Relaxed structures: VPdNi6

One point defect at a time was put into VPdNi6: Pd vacancy; Ni-on-Pd antisite. The perfect cell has 32 atoms. Its lattice was held, and the atoms relaxed.

VPdNi6 (P4/mmm), spin-polarized, relaxed in r2SCAN:
{"group": "P4/mmm", "cell": {"a": 5.085, "c": 3.482}, "sites": [["Ni", "2f", 0, 0.5, 0], ["Ni", "4k", 0.2409, 0.2409, 0.5], ["Pd", "1c", 0.5, 0.5, 0], ["V", "1a", 0, 0, 0]]}

VPdNi6 (P4/mmm), spin-polarized, relaxed in PBEsol:
{"group": "P4/mmm", "cell": {"a": 5.056, "c": 3.479}, "sites": [["Ni", "2f", 0, 0.5, 0], ["Ni", "4k", 0.2417, 0.2417, 0.5], ["Pd", "1c", 0.5, 0.5, 0], ["V", "1a", 0, 0, 0]]}

A neutral Pd vacancy in VPdNi6 (P4/mmm), 32-atom cell, spin-polarized, relaxed in r2SCAN (doubtful):
{"group": "I4/mmm", "cell": {"a": 7.191, "c": 13.93}, "sites": [["Ni", "8f", 0.25, 0.25, 0.25], ["Ni", "8h", 0.2471, 0.2471, 0], ["Ni", "16n", 0, 0.2481, 0.1198], ["Ni", "16n", 0, 0.2636, 0.3754], ["Pd", "2b", 0, 0, 0.5], ["Pd", "4e", 0, 0, 0.2518], ["V", "4c", 0, 0.5, 0], ["V", "4d", 0, 0.5, 0.25]]}

A neutral Pd vacancy in VPdNi6 (P4/mmm), 32-atom cell, spin-polarized, relaxed in PBEsol:
{"group": "I4/mmm", "cell": {"a": 7.151, "c": 13.916}, "sites": [["Ni", "8f", 0.25, 0.25, 0.25], ["Ni", "8h", 0.2481, 0.2481, 0], ["Ni", "16n", 0, 0.2499, 0.1201], ["Ni", "16n", 0, 0.2612, 0.3747], ["Pd", "2b", 0, 0, 0.5], ["Pd", "4e", 0, 0, 0.2502], ["V", "4c", 0, 0.5, 0], ["V", "4d", 0, 0.5, 0.25]]}

A neutral Ni-on-Pd antisite in VPdNi6 (P4/mmm), 32-atom cell, spin-polarized, relaxed in r2SCAN (doubtful):
{"group": "I4/mmm", "cell": {"a": 7.191, "c": 13.93}, "sites": [["Ni", "2a", 0, 0, 0], ["Ni", "8f", 0.25, 0.25, 0.25], ["Ni", "8h", 0.2449, 0.2449, 0], ["Ni", "16n", 0, 0.2518, 0.1227], ["Ni", "16n", 0, 0.2627, 0.3759], ["Pd", "2b", 0, 0, 0.5], ["Pd", "4e", 0, 0, 0.2526], ["V", "4c", 0, 0.5, 0], ["V", "4d", 0, 0.5, 0.25]]}

A neutral Ni-on-Pd antisite in VPdNi6 (P4/mmm), 32-atom cell, spin-polarized, relaxed in PBEsol:
{"group": "I4/mmm", "cell": {"a": 7.151, "c": 13.916}, "sites": [["Ni", "2a", 0, 0, 0], ["Ni", "8f", 0.25, 0.25, 0.25], ["Ni", "8h", 0.2457, 0.2457, 0], ["Ni", "16n", 0, 0.2521, 0.1228], ["Ni", "16n", 0, 0.2612, 0.3753], ["Pd", "2b", 0, 0, 0.5], ["Pd", "4e", 0, 0, 0.2517], ["V", "4c", 0, 0.5, 0], ["V", "4d", 0, 0.5, 0.25]]}
